Computed properties of Zr3TaSe8 (P-3m1)

This crystal was built from ZrSe2 (P-3m1) by replacing 25% of the Zr by Ta in an ordered pattern.

Method
We optimised the atoms and lattice with plane-wave r2SCAN+D3(BJ) in our DFT code, keeping the symmetry. For comparison we relaxed it with the hybrid HSE06+D3(BJ) (our DFT code) and rVV10 (our DFT code).

Computing times, on virtual CPUs of a shared AMD EPYC server
Method | k-points | One run
r2SCAN+D3(BJ) (our DFT code) | 6×5×5 | 70 s on 1 CPU
rVV10 (our DFT code) | 6×5×5 | 50 s on 1 CPU
SCAN+rVV10 (VASP) | 6×5×5 | not given
LAK (VASP) | 6×5×5 | not given
HSE06+D3(BJ) (our DFT code) | 6×5×5 | 60 s on 8 CPUs
One run is the wall time to compute the 12-atom cell from scratch, at fixed geometry with those k-points, plus any analysis of its bands, orbitals and charges, which differs between methods.

HSE06+D3(BJ) (our DFT code): In tests on layered crystals, this functional made a layer's own lattice about 1% too small, and put the layers about 3% too close. HSE06+D3(BJ) tends to make a metal's bands too wide and its moments too large, so a GGA is often nearer to measurement. The density of states is a broadened average over interpolated bands, and can be 20% or more from the value at the Fermi level itself.

Properties
Property | Method and value
Formation energy (eV/atom) | r2SCAN+D3(BJ) gives −1.391, HSE06+D3(BJ) gives −1.360, rVV10 gives −1.152
Volume per atom (Å³) | r2SCAN+D3(BJ) gives 24.46, HSE06+D3(BJ) gives 22.61, rVV10 gives 25.07
Bulk modulus (GPa) | rVV10 gives 38
Density of states within 0.4 eV of E_F (states/eV per atom) | r2SCAN+D3(BJ) gives 0.33, HSE06+D3(BJ) gives 0.26, rVV10 gives 0.36
Shear modulus (GPa) | rVV10 gives 24

It has no band gap in r2SCAN+D3(BJ), and the states at the Fermi level are mainly Zr d, Ta d and Se p. It has none in HSE06+D3(BJ) either.

Stability
At 0 K, r2SCAN+D3(BJ) finds no imaginary vibration at the zone centre. Its r2SCAN+D3(BJ) energy of mixing from ZrSe2 and TaSe2 in the P-3m1 structure is +20 meV/atom.

Structure
{"space_group": "P-3m1 (No. 164)", "abc_angstrom": [7.4, 7.4, 6.189], "angles": [90, 90, 120], "sites": [["Se", "6i", 0.1613, 0.3226, 0.256], ["Se", "2d", 0.6667, 0.3333, 0.2605], ["Ta", "1a", 0, 0, 0], ["Zr", "3e", 0, 0.5, 0]]}